Orthorhombic Ni2AgCu6Sn3 from first principles

The starting structure is that of Cu3Sn (Fm-3m), with 1/9 of the Cu replaced by Ag and 2/9 of the Cu replaced by Ni in one ordered arrangement.

r2SCAN: meta-GGA DFT (VASP), gave the structure
PBEsol: plane-wave DFT (VASP), relaxed for itself
SevenNet-0: machine-learned potential, relaxed for itself

Computing times, on virtual CPUs of a shared AMD EPYC server
Method | k-points | One run
r2SCAN (VASP) | 8×8×8 | 6.3 min on 16 CPUs
PBEsol (VASP) | 8×8×8 | 3.6 min on 12 CPUs
SevenNet-0 | n/a | under 1 s on 1 CPU
One run is the wall time to compute the 12-atom cell from scratch, at fixed geometry with those k-points, plus any analysis of its bands, orbitals and charges, which differs between methods.

The properties listed below are for a state with no moment on Ni. The density of states is a broadened average over interpolated bands, and can be 20% or more from the value at the Fermi level itself.

data_Ni2AgCu6Sn3
_symmetry_space_group_name_H-M 'Imm2'
_symmetry_Int_Tables_number 44
_cell_length_a 3.907
_cell_length_b 3.91
_cell_length_c 22.278
_cell_angle_alpha 90
_cell_angle_beta 90
_cell_angle_gamma 90
loop_
_atom_site_label
_atom_site_fract_x
_atom_site_fract_y
_atom_site_fract_z
Ni1 0.5 0 0.0818
Ni2 0.5 0 0.2488
Cu1 0 0 0.8386
Cu2 0 0.5 0.4195
Cu3 0 0 0.1605
Cu4 0 0 0.5013
Cu5 0.5 0 0.4191
Cu6 0 0.5 0.0816
Ag1 0 0.5 0.2489
Sn1 0 0 0.0026
Sn2 0 0 0.3359
Sn3 0 0 0.6612

Property | r2SCAN | PBEsol | SevenNet-0
Formation energy (eV/atom) | 0.042 | −0.024 | −0.020
Volume per atom (Å³) | 14.18 | 13.94 | 14.51
Bulk modulus (GPa) | n/a | n/a | 126
Density of states within 0.4 eV of E_F (states/eV per atom) | 0.37 | 0.39 | n/a

It has no band gap in r2SCAN.

At 0 K, SevenNet-0 finds no imaginary vibration in a supercell of 48 atoms. In r2SCAN it is unstable against its elements.